Relaxed structures: Si5C3

A uniaxial stress strained Si5C3 along [001]. Positive strain is tensile. The atoms and the rest of the lattice relaxed, so that the only stress is the imposed one.

Si5C3 (I-42m), relaxed in MS-PBEl (VASP):
{"group": "I-42m", "cell": {"a": 4.665, "c": 9.234}, "sites": [["C", "2b", 0, 0, 0.5], ["C", "4d", 0, 0.5, 0.25], ["Si", "2a", 0, 0, 0], ["Si", "8i", 0.2207, 0.2207, 0.3645]]}

Si5C3 (I-42m), -1.5% uniaxial strain along [001], relaxed in r2SCAN (VASP):
{"group": "I-42m", "cell": {"a": 4.664, "c": 9.07}, "sites": [["C", "2b", 0, 0, 0.5], ["C", "4d", 0, 0.5, 0.25], ["Si", "2a", 0, 0, 0], ["Si", "8i", 0.2209, 0.2209, 0.3645]]}

Si5C3 (I-42m), -1.5% uniaxial strain along [001], relaxed in PBEsol (Quantum ESPRESSO):
{"group": "I-42m", "cell": {"a": 4.662, "c": 9.038}, "sites": [["C", "2b", 0, 0, 0.5], ["C", "4d", 0, 0.5, 0.25], ["Si", "2a", 0, 0, 0], ["Si", "8i", 0.2197, 0.2197, 0.3637]]}

Si5C3 (I-42m), -1.5% uniaxial strain along [001], relaxed in MS-PBEl (VASP):
{"group": "I-42m", "cell": {"a": 4.683, "c": 9.095}, "sites": [["C", "2b", 0, 0, 0.5], ["C", "4d", 0, 0.5, 0.25], ["Si", "2a", 0, 0, 0], ["Si", "8i", 0.2205, 0.2205, 0.3643]]}

Si5C3 (I-42m), +1.5% uniaxial strain along [001], relaxed in r2SCAN (VASP):
{"group": "I-42m", "cell": {"a": 4.629, "c": 9.346}, "sites": [["C", "2b", 0, 0, 0.5], ["C", "4d", 0, 0.5, 0.25], ["Si", "2a", 0, 0, 0], ["Si", "8i", 0.2212, 0.2212, 0.3648]]}

Si5C3 (I-42m), +1.5% uniaxial strain along [001], relaxed in PBEsol (Quantum ESPRESSO):
{"group": "I-42m", "cell": {"a": 4.624, "c": 9.313}, "sites": [["C", "2b", 0, 0, 0.5], ["C", "4d", 0, 0.5, 0.25], ["Si", "2a", 0, 0, 0], ["Si", "8i", 0.22, 0.22, 0.3641]]}

Si5C3 (I-42m), +1.5% uniaxial strain along [001], relaxed in MS-PBEl (VASP):
{"group": "I-42m", "cell": {"a": 4.648, "c": 9.372}, "sites": [["C", "2b", 0, 0, 0.5], ["C", "4d", 0, 0.5, 0.25], ["Si", "2a", 0, 0, 0], ["Si", "8i", 0.2208, 0.2208, 0.3647]]}

Si5C3 (I-42m), +3% uniaxial strain along [001], relaxed in r2SCAN (VASP):
{"group": "I-42m", "cell": {"a": 4.614, "c": 9.484}, "sites": [["C", "2b", 0, 0, 0.5], ["C", "4d", 0, 0.5, 0.25], ["Si", "2a", 0, 0, 0], ["Si", "8i", 0.2213, 0.2213, 0.3649]]}

Si5C3 (I-42m), +3% uniaxial strain along [001], relaxed in PBEsol (Quantum ESPRESSO):
{"group": "I-42m", "cell": {"a": 4.607, "c": 9.451}, "sites": [["C", "2b", 0, 0, 0.5], ["C", "4d", 0, 0.5, 0.25], ["Si", "2a", 0, 0, 0], ["Si", "8i", 0.2202, 0.2202, 0.3643]]}

Si5C3 (I-42m), +3% uniaxial strain along [001], relaxed in MS-PBEl (VASP):
{"group": "I-42m", "cell": {"a": 4.632, "c": 9.511}, "sites": [["C", "2b", 0, 0, 0.5], ["C", "4d", 0, 0.5, 0.25], ["Si", "2a", 0, 0, 0], ["Si", "8i", 0.221, 0.221, 0.3648]]}

Si5C3 (I-42m), +3% uniaxial strain along [001], other dimensions held, relaxed in r2SCAN (VASP):
{"group": "I-42m", "cell": {"a": 4.646, "c": 9.484}, "sites": [["C", "2b", 0, 0, 0.5], ["C", "4d", 0, 0.5, 0.25], ["Si", "2a", 0, 0, 0], ["Si", "8i", 0.2215, 0.2215, 0.365]]}

Si5C3 (I-42m), +3% uniaxial strain along [001], other dimensions held, relaxed in PBEsol (Quantum ESPRESSO):
{"group": "I-42m", "cell": {"a": 4.643, "c": 9.451}, "sites": [["C", "2b", 0, 0, 0.5], ["C", "4d", 0, 0.5, 0.25], ["Si", "2a", 0, 0, 0], ["Si", "8i", 0.2204, 0.2204, 0.3644]]}

Si5C3 (I-42m), +3% uniaxial strain along [001], other dimensions held, relaxed in MS-PBEl (VASP):
{"group": "I-42m", "cell": {"a": 4.665, "c": 9.511}, "sites": [["C", "2b", 0, 0, 0.5], ["C", "4d", 0, 0.5, 0.25], ["Si", "2a", 0, 0, 0], ["Si", "8i", 0.2212, 0.2212, 0.365]]}
